Relaxed structures: AlBO3

In AlBO3, every Al atom was replaced by Ti or V. Each began in the structure of AlBO3, and the atoms and the lattice relaxed within its symmetry.

AlBO3 (R-3c), relaxed in PBEsol (GPAW):
{"group": "R-3c", "cell": {"a": 4.485, "c": 13.766}, "sites": [["Al", "6b", 0, 0, 0], ["B", "6a", 0, 0, 0.25], ["O", "18e", 0, 0.3083, 0.75]]}

VBO3 (R-3c), held on the lattice of AlBO3, spin-polarized, relaxed in PBEsol (GPAW):
{"group": "R-3c", "cell": {"a": 4.485, "c": 13.766}, "sites": [["B", "6a", 0, 0, 0.25], ["O", "18e", 0, 0.3037, 0.25], ["V", "6b", 0, 0, 0]]}
